Crystal record: Ti4CN3 (P2/c)

The starting structure is a calculated one from the Alexandria database (agm006009293).

r2SCAN: meta-GGA DFT (our DFT code), gave the structure
HSE06: hybrid DFT (our DFT code), at the r2SCAN geometry
PBEsol: plane-wave DFT (our DFT code), relaxed for itself

Computing times, on virtual CPUs of a shared Intel Xeon server
Method | k-points | One run
r2SCAN (our DFT code) | 6×5×6 | 2.4 min on 2 CPUs
r2SCAN (VASP) | 6×5×6 | not given
PBEsol (our DFT code) | 6×5×6 | 94 s on 2 CPUs
r2SCAN+D3(BJ) (our DFT code) | 6×5×6 | 2.7 min on 1 CPU
HSE06 (our DFT code) | 6×5×6 | 3.5 min on 6 CPUs
HSEsol (our DFT code) | 6×5×6 | 3.4 min on 6 CPUs
PBEsol+DMFT (w2dynamics) | 8×8×6 | not given
One run is the wall time to compute the 16-atom cell from scratch, at fixed geometry with those k-points, plus any analysis of its bands, orbitals and charges, which differs between methods. DMFT's k-points and times are for primitive cells, which can have fewer atoms, and one run covers its bands and all the iterations of its loop.

The formation energy's elemental references include diamond-cubic C. HSE06 tends to make a metal's bands too wide and its moments too large, so a GGA is often nearer to measurement. The density of states is a broadened average over interpolated bands, and can be 20% or more from the value at the Fermi level itself.

The crystal is monoclinic (P2/c). Its primitive cell in extended XYZ format, in Å:
16
Lattice="5.2175 0 -0.0099 0 6.0172 0 -1.7337 0 4.9156" pbc="T T T"
C -0.433 0.758 1.229
C -1.3 5.259 3.687
N -0.433 3.749 1.229
N -1.3 2.268 3.687
N 2.175 2.264 1.224
N 1.308 3.753 3.682
N 2.175 5.254 1.224
N 1.308 0.763 3.682
Ti 1.272 0.739 0.007
Ti 2.212 5.278 4.898
Ti 3.079 0.739 2.441
Ti 0.405 5.278 2.465
Ti 0.456 2.238 2.422
Ti 3.028 3.78 2.484
Ti 3.895 2.238 0.026
Ti -0.411 3.78 4.88

Formation energy (eV/atom): r2SCAN gives −1.756, PBEsol gives −1.704
Volume per atom (Å³): r2SCAN gives 9.64, PBEsol gives 9.44
Bulk modulus (GPa): PBEsol gives 291
Density of states within 0.4 eV of E_F (states/eV per atom): r2SCAN gives 0.34, HSE06 gives 0.27, PBEsol gives 0.35
Shear modulus (GPa): PBEsol gives 205
Debye temperature from elasticity (K): PBEsol gives 959

It has no band gap in r2SCAN, and the states at the Fermi level are mainly Ti d. It has none in HSE06 or HSEsol either. Dynamical mean-field theory (PBEsol+DMFT in w2dynamics; U = 4.6 eV and J = 0.57 eV on Ti d; a static U of 6 eV on N p) describes the paramagnet at 600 K. Such results depend on U and J, and some true Mott insulators stay metals. The paramagnet is a Fermi liquid. It has a mass enhancement of 1.1 and no large unscreened d moment.

At 0 K, PBEsol finds no imaginary vibration at the zone centre.